Tetragonal Y5AsSb4 from first principles

The starting structure is a calculated one from the Alexandria database (agm006088520).

We optimised the atoms and lattice with plane-wave r2SCAN in our DFT code, keeping the symmetry. For comparison we relaxed it with PBEsol (our DFT code) and the machine-learned potential SevenNet-0.

Computing times, on virtual CPUs of a shared AMD EPYC server
Method | k-points | One run
r2SCAN (our DFT code) | 8×8×8 | 2.4 min on 1 CPU
r2SCAN (VASP) | 8×8×8 | not given
PBEsol (our DFT code) | 8×8×8 | 1.7 min on 1 CPU
r2SCAN+rVV10 (our DFT code) | 8×8×8 | 65 s on 2 CPUs
SevenNet-0 | n/a | under 1 s on 1 CPU
One run is the wall time to compute the 10-atom cell from scratch, at fixed geometry with those k-points, plus any analysis of its bands, orbitals and charges, which differs between methods.

The density of states is a broadened average over interpolated bands, and can be 20% or more from the value at the Fermi level itself.

The crystal is tetragonal, I4/mmm (No. 139), with a = 4.343 Å, c = 30.650 Å. Its sites are As 2b (0, 0, 1/2); Y 2a (0, 0, 0), 4e (0, 0, 0.2002), 4e (0, 0, 0.4050); Sb 4e (0, 0, 0.0992), 4e (0, 0, 0.3017).

At 0 K, PBEsol finds no imaginary vibration at the zone centre.

Property | Method and value
Formation energy (eV/atom) | r2SCAN gives −1.478, PBEsol gives −1.262, SevenNet-0 gives −1.230
Volume per atom (Å³) | r2SCAN gives 28.91, PBEsol gives 27.67, SevenNet-0 gives 29.05
Bulk modulus (GPa) | PBEsol gives 68, SevenNet-0 gives 62
Density of states at E_F (states/eV per atom) | r2SCAN gives 0.09, PBEsol gives 0.15
Shear modulus (GPa) | PBEsol gives 40, SevenNet-0 gives 23
Debye temperature from elasticity (K) | PBEsol gives 281, SevenNet-0 gives 217
Highest phonon at Γ (cm⁻¹) | PBEsol gives 196, SevenNet-0 gives 173

It has no band gap in r2SCAN, and the states at the Fermi level are mainly Y d and Sb p.